Relaxed structures: La5Rh2Au

One point defect at a time was put into La5Rh2Au: Rh vacancy (site 1 of 2); Au-on-Rh antisite (site 1 of 2); Au-on-La antisite (site 1 of 3). The perfect cell has 32 atoms. Its lattice was held, and the atoms relaxed.

La5Rh2Au (Fmmm), relaxed in r2SCAN:
{"group": "Fmmm", "cell": {"a": 11.224, "b": 11.251, "c": 14.109}, "sites": [["Au", "8f", 0.25, 0.25, 0.25], ["La", "8e", 0.25, 0.25, 0], ["La", "16m", 0, 0.1668, 0.3639], ["La", "16n", 0.1669, 0, 0.1357], ["Rh", "8g", 0.1351, 0, 0.5], ["Rh", "8h", 0, 0.135, 0]]}

La5Rh2Au (Fmmm), relaxed in r2SCAN+D3(BJ):
{"group": "Fmmm", "cell": {"a": 11.137, "b": 11.158, "c": 13.948}, "sites": [["Au", "8f", 0.25, 0.25, 0.25], ["La", "8e", 0.25, 0.25, 0], ["La", "16m", 0, 0.1658, 0.3623], ["La", "16n", 0.166, 0, 0.1374], ["Rh", "8g", 0.1351, 0, 0.5], ["Rh", "8h", 0, 0.135, 0]]}

A neutral Rh vacancy (site 1 of 2) in La5Rh2Au (Fmmm), 32-atom cell, relaxed in r2SCAN:
{"group": "Amm2", "cell": {"a": 11.224, "b": 14.109, "c": 11.251}, "sites": [["Au", "8f", 0.2526, 0.2482, 0.0007], ["La", "4c", 0.2444, 0, 0.0029], ["La", "4c", 0.2491, 0, 0.4965], ["La", "4d", 0, 0.1368, 0.9099], ["La", "4d", 0, 0.1377, 0.582], ["La", "4e", 0.5, 0.1375, 0.1003], ["La", "4e", 0.5, 0.1416, 0.4216], ["La", "8f", 0.1654, 0.1376, 0.252], ["La", "8f", 0.3329, 0.1364, 0.7447], ["Rh", "2a", 0, 0, 0.1131], ["Rh", "2a", 0, 0, 0.3865], ["Rh", "2b", 0.5, 0, 0.6101], ["Rh", "4c", 0.1409, 0, 0.7514], ["Rh", "4c", 0.364, 0, 0.2441]]}

A neutral Rh vacancy (site 1 of 2) in La5Rh2Au (Fmmm), 32-atom cell, relaxed in PBEsol:
{"group": "Amm2", "cell": {"a": 11.032, "b": 13.844, "c": 11.069}, "sites": [["Au", "8f", 0.252, 0.2489, 0.0007], ["La", "4c", 0.2462, 0, 0.0019], ["La", "4c", 0.2492, 0, 0.4973], ["La", "4d", 0, 0.1386, 0.5837], ["La", "4d", 0, 0.1388, 0.914], ["La", "4e", 0.5, 0.1408, 0.0944], ["La", "4e", 0.5, 0.142, 0.4178], ["La", "8f", 0.167, 0.1389, 0.2519], ["La", "8f", 0.3337, 0.1377, 0.7454], ["Rh", "2a", 0, 0, 0.1158], ["Rh", "2a", 0, 0, 0.3847], ["Rh", "2b", 0.5, 0, 0.614], ["Rh", "4c", 0.1375, 0, 0.7514], ["Rh", "4c", 0.3667, 0, 0.2442]]}

A neutral Rh vacancy (site 1 of 2) in La5Rh2Au (Fmmm), 32-atom cell, relaxed in r2SCAN+D3(BJ):
{"group": "Amm2", "cell": {"a": 11.137, "b": 13.948, "c": 11.158}, "sites": [["Au", "8f", 0.2523, 0.2485, 0.0007], ["La", "4c", 0.2471, 0, 0.002], ["La", "4c", 0.2493, 0, 0.4976], ["La", "4d", 0, 0.1381, 0.9111], ["La", "4d", 0, 0.139, 0.5837], ["La", "4e", 0.5, 0.1402, 0.0977], ["La", "4e", 0.5, 0.1426, 0.4181], ["La", "8f", 0.165, 0.1388, 0.2519], ["La", "8f", 0.335, 0.1376, 0.7457], ["Rh", "2a", 0, 0, 0.1134], ["Rh", "2a", 0, 0, 0.3867], ["Rh", "2b", 0.5, 0, 0.6104], ["Rh", "4c", 0.1405, 0, 0.7518], ["Rh", "4c", 0.3644, 0, 0.2442]]}

A neutral Au-on-Rh antisite (site 1 of 2) in La5Rh2Au (Fmmm), 32-atom cell, relaxed in r2SCAN:
{"group": "Amm2", "cell": {"a": 11.224, "b": 14.109, "c": 11.251}, "sites": [["Au", "2b", 0.5, 0, 0.8827], ["Au", "8f", 0.2477, 0.2491, 0.9993], ["La", "4c", 0.2418, 0, 0.0019], ["La", "4c", 0.2549, 0, 0.4936], ["La", "4d", 0, 0.1341, 0.5822], ["La", "4d", 0, 0.1384, 0.913], ["La", "4e", 0.5, 0.1363, 0.1034], ["La", "4e", 0.5, 0.1428, 0.4229], ["La", "8f", 0.1643, 0.1371, 0.2521], ["La", "8f", 0.3284, 0.138, 0.7439], ["Rh", "2a", 0, 0, 0.1127], ["Rh", "2a", 0, 0, 0.3827], ["Rh", "2b", 0.5, 0, 0.6145], ["Rh", "4c", 0.1364, 0, 0.7468], ["Rh", "4c", 0.3644, 0, 0.2493]]}

A neutral Au-on-Rh antisite (site 1 of 2) in La5Rh2Au (Fmmm), 32-atom cell, relaxed in PBEsol:
{"group": "Amm2", "cell": {"a": 11.032, "b": 13.844, "c": 11.069}, "sites": [["Au", "2b", 0.5, 0, 0.8806], ["Au", "8f", 0.2486, 0.2489, 0.9991], ["La", "4c", 0.2424, 0, 0.0023], ["La", "4c", 0.2526, 0, 0.496], ["La", "4d", 0, 0.1372, 0.582], ["La", "4d", 0, 0.1397, 0.9136], ["La", "4e", 0.5, 0.1398, 0.0995], ["La", "4e", 0.5, 0.1418, 0.4207], ["La", "8f", 0.1653, 0.1386, 0.2528], ["La", "8f", 0.3278, 0.14, 0.7439], ["Rh", "2a", 0, 0, 0.1152], ["Rh", "2a", 0, 0, 0.3819], ["Rh", "2b", 0.5, 0, 0.6166], ["Rh", "4c", 0.1342, 0, 0.7476], ["Rh", "4c", 0.3661, 0, 0.2494]]}

A neutral Au-on-Rh antisite (site 1 of 2) in La5Rh2Au (Fmmm), 32-atom cell, relaxed in r2SCAN+D3(BJ):
{"group": "Amm2", "cell": {"a": 11.137, "b": 13.948, "c": 11.158}, "sites": [["Au", "2b", 0.5, 0, 0.8838], ["Au", "8f", 0.2477, 0.2487, 0.9992], ["La", "4c", 0.2415, 0, 0.0027], ["La", "4c", 0.2559, 0, 0.4932], ["La", "4d", 0, 0.1354, 0.5819], ["La", "4d", 0, 0.1398, 0.9113], ["La", "4e", 0.5, 0.1383, 0.1045], ["La", "4e", 0.5, 0.1452, 0.4218], ["La", "8f", 0.1636, 0.139, 0.2526], ["La", "8f", 0.3292, 0.1395, 0.7437], ["Rh", "2a", 0, 0, 0.1124], ["Rh", "2a", 0, 0, 0.3821], ["Rh", "2b", 0.5, 0, 0.6147], ["Rh", "4c", 0.1365, 0, 0.7467], ["Rh", "4c", 0.3645, 0, 0.2503]]}

A neutral Au-on-La antisite (site 1 of 3) in La5Rh2Au (Fmmm), 32-atom cell, relaxed in r2SCAN:
{"group": "C2/m", "cell": {"a": 11.251, "b": 14.109, "c": 11.224, "beta": 90.0}, "sites": [["Au", "2a", 0, 0, 0], ["Au", "4g", 0, 0.262, 0], ["Au", "4h", 0, 0.2496, 0.5], ["La", "2b", 0, 0.5, 0], ["La", "2c", 0, 0, 0.5], ["La", "2d", 0, 0.5, 0.5], ["La", "8j", 0.0801, 0.1306, 0.7704], ["La", "8j", 0.0813, 0.3649, 0.2537], ["La", "8j", 0.228, 0.13, 0.0781], ["La", "8j", 0.2497, 0.1354, 0.417], ["Rh", "4i", 0.1139, 0, 0.2568], ["Rh", "4i", 0.1171, 0.5, 0.748], ["Rh", "4i", 0.2432, 0.5, 0.1165], ["Rh", "4i", 0.2488, 0.5, 0.3851]]}

A neutral Au-on-La antisite (site 1 of 3) in La5Rh2Au (Fmmm), 32-atom cell, relaxed in PBEsol:
{"group": "C2/m", "cell": {"a": 11.069, "b": 13.844, "c": 11.032, "beta": 90.0}, "sites": [["Au", "2a", 0, 0, 0], ["Au", "4g", 0, 0.2613, 0], ["Au", "4h", 0, 0.2493, 0.5], ["La", "2b", 0, 0.5, 0], ["La", "2c", 0, 0, 0.5], ["La", "2d", 0, 0.5, 0.5], ["La", "8j", 0.0801, 0.1325, 0.7688], ["La", "8j", 0.0814, 0.3632, 0.2532], ["La", "8j", 0.2299, 0.1319, 0.0784], ["La", "8j", 0.2492, 0.1371, 0.4172], ["Rh", "4i", 0.1151, 0, 0.2543], ["Rh", "4i", 0.1182, 0.5, 0.7491], ["Rh", "4i", 0.2455, 0.5, 0.1179], ["Rh", "4i", 0.2498, 0.5, 0.3842]]}

A neutral Au-on-La antisite (site 1 of 3) in La5Rh2Au (Fmmm), 32-atom cell, relaxed in r2SCAN+D3(BJ):
{"group": "C2/m", "cell": {"a": 11.158, "b": 13.948, "c": 11.137, "beta": 90.0}, "sites": [["Au", "2a", 0, 0, 0], ["Au", "4g", 0, 0.262, 0], ["Au", "4h", 0, 0.249, 0.5], ["La", "2b", 0, 0.5, 0], ["La", "2c", 0, 0, 0.5], ["La", "2d", 0, 0.5, 0.5], ["La", "8j", 0.0804, 0.1321, 0.7696], ["La", "8j", 0.0817, 0.3635, 0.2536], ["La", "8j", 0.2289, 0.1314, 0.0784], ["La", "8j", 0.2496, 0.137, 0.4165], ["Rh", "4i", 0.1142, 0, 0.2559], ["Rh", "4i", 0.1174, 0.5, 0.7488], ["Rh", "4i", 0.244, 0.5, 0.1171], ["Rh", "4i", 0.2493, 0.5, 0.3851]]}
